Crystal record: Sn2Ge9Pb (P3m1)

This crystal was built from Sn2Ge9Si (P3m1; itself made from Ge by substitution) by replacing Si by Pb.

We optimised the atoms and lattice with plane-wave r2SCAN in our DFT code, keeping the symmetry. For comparison we relaxed it with the hybrid HSEsol+SOC (our DFT code) and the machine-learned potential SevenNet-0.

Computing times, on virtual CPUs of a shared Intel Xeon server
Method | k-points | One run
r2SCAN (our DFT code) | 9×9×2 | 3.4 min on 1 CPU
r2SCAN (GPAW) | 9×9×2 | not given
r2SCAN+SOC (our DFT code) | 9×9×2 | 2.5 min on 4 CPUs
HSE06 (our DFT code) | 9×9×2 | 2.9 min on 12 CPUs
HSEsol+SOC (our DFT code) | 9×9×2 | 16 min on 16 CPUs
SevenNet-0 | n/a | under 1 s on 1 CPU
One run is the wall time to compute the 12-atom cell from scratch, at fixed geometry with those k-points, plus any analysis of its bands, orbitals and charges, which differs between methods.

HSEsol+SOC tends to make a metal's bands too wide and its moments too large, so a GGA is often nearer to measurement. HSEsol is HSE06's screened hybrid on PBEsol in place of PBE. The density of states is a broadened average over interpolated bands, and can be 20% or more from the value at the Fermi level itself.

Formation energy (eV/atom): r2SCAN gives 0.097, SevenNet-0 gives 0.077
Volume per atom (Å³): r2SCAN gives 26.32, HSEsol+SOC gives 25.52, SevenNet-0 gives 27.55
Bulk modulus (GPa): SevenNet-0 gives 41
Density of states within 0.4 eV of E_F (states/eV per atom): r2SCAN gives 0.08, HSEsol+SOC gives 0.05

It has no band gap in r2SCAN, and the states at the Fermi level are mainly Ge p and Ge s. It has none in HSEsol+SOC either.

At 0 K, SevenNet-0 finds no imaginary vibration in a supercell of 48 atoms. In r2SCAN it is unstable against its elements.

data_Sn2Ge9Pb
_symmetry_space_group_name_H-M 'P3m1'
_symmetry_Int_Tables_number 156
_cell_length_a 4.199
_cell_length_b 4.199
_cell_length_c 20.685
_cell_angle_alpha 90
_cell_angle_beta 90
_cell_angle_gamma 120
loop_
_atom_site_label
_atom_site_fract_x
_atom_site_fract_y
_atom_site_fract_z
Pb1 0.6667 0.3333 0.217
Ge1 0 0 0.9909
Ge2 0.3333 0.6667 0.1645
Ge3 0.6667 0.3333 0.3492
Ge4 0 0 0.3857
Ge5 0 0 0.5053
Ge6 0.3333 0.6667 0.5419
Ge7 0.3333 0.6667 0.6613
Ge8 0.6667 0.3333 0.698
Ge9 0 0 0.8725
Sn1 0.3333 0.6667 0.0373
Sn2 0.6667 0.3333 0.8264